Relaxed structures: Ti3Pt

In Ti3Pt, one Ti atom in 24 was replaced by Fe or Au. All runs used one cell of 32 atoms, in which the atoms and the lattice relaxed.

Ti3Pt (Pm-3n), relaxed in PBEsol:
{"group": "Pm-3n", "cell": {"a": 4.982}, "sites": [["Pt", "2a", 0, 0, 0], ["Ti", "6d", 0, 0.25, 0.5]]}

Fe substituting for Ti in Ti3Pt (Pm-3n), 1 in 24, spin-polarized, relaxed in PBEsol:
{"group": "I-4m2", "cell": {"a": 9.915, "c": 9.933}, "sites": [["Fe", "2a", 0, 0, 0], ["Pt", "8i", 0, 0.2485, 0.3737], ["Pt", "8i", 0, 0.2492, 0.8753], ["Ti", "2b", 0, 0, 0.5], ["Ti", "2c", 0, 0.5, 0.25], ["Ti", "2d", 0, 0.5, 0.75], ["Ti", "4e", 0, 0, 0.2374], ["Ti", "4f", 0, 0.5, 0.0008], ["Ti", "16j", 0.1246, 0.2476, 0.1234], ["Ti", "16j", 0.1247, 0.2486, 0.6253]]}

Fe substituting for Ti in Ti3Pt (Pm-3n), 1 in 24, spin-polarized, relaxed in r2SCAN (doubtful: the cells may be in different spin or electronic states, so their differences needn't come from the stated change):
{"group": "I-4m2", "cell": {"a": 10.015, "c": 10.039}, "sites": [["Fe", "2a", 0, 0, 0], ["Pt", "8i", 0, 0.2489, 0.3735], ["Pt", "8i", 0, 0.2497, 0.8755], ["Ti", "2b", 0, 0, 0.5], ["Ti", "2c", 0, 0.5, 0.25], ["Ti", "2d", 0, 0.5, 0.75], ["Ti", "4e", 0, 0, 0.2422], ["Ti", "4f", 0, 0.5, 0.0016], ["Ti", "16j", 0.1238, 0.2482, 0.625], ["Ti", "16j", 0.125, 0.2473, 0.1239]]}

Au substituting for Ti in Ti3Pt (Pm-3n), 1 in 24, relaxed in PBEsol:
{"group": "I-4m2", "cell": {"a": 9.93, "c": 10.039}, "sites": [["Au", "2a", 0, 0, 0], ["Pt", "8i", 0, 0.2495, 0.3736], ["Pt", "8i", 0, 0.2532, 0.8711], ["Ti", "2b", 0, 0, 0.5], ["Ti", "2c", 0, 0.5, 0.25], ["Ti", "2d", 0, 0.5, 0.75], ["Ti", "4e", 0, 0, 0.2539], ["Ti", "4f", 0, 0.5, 0.0012], ["Ti", "16j", 0.1248, 0.2486, 0.6238], ["Ti", "16j", 0.1257, 0.2493, 0.1243]]}

Au substituting for Ti in Ti3Pt (Pm-3n), 1 in 24, relaxed in r2SCAN:
{"group": "I-4m2", "cell": {"a": 10.008, "c": 10.122}, "sites": [["Au", "2a", 0, 0, 0], ["Pt", "8i", 0, 0.2493, 0.3732], ["Pt", "8i", 0, 0.2535, 0.8709], ["Ti", "2b", 0, 0, 0.5], ["Ti", "2c", 0, 0.5, 0.25], ["Ti", "2d", 0, 0.5, 0.75], ["Ti", "4e", 0, 0, 0.2535], ["Ti", "4f", 0, 0.5, 0.0012], ["Ti", "16j", 0.1247, 0.2482, 0.6239], ["Ti", "16j", 0.1258, 0.2495, 0.1241]]}
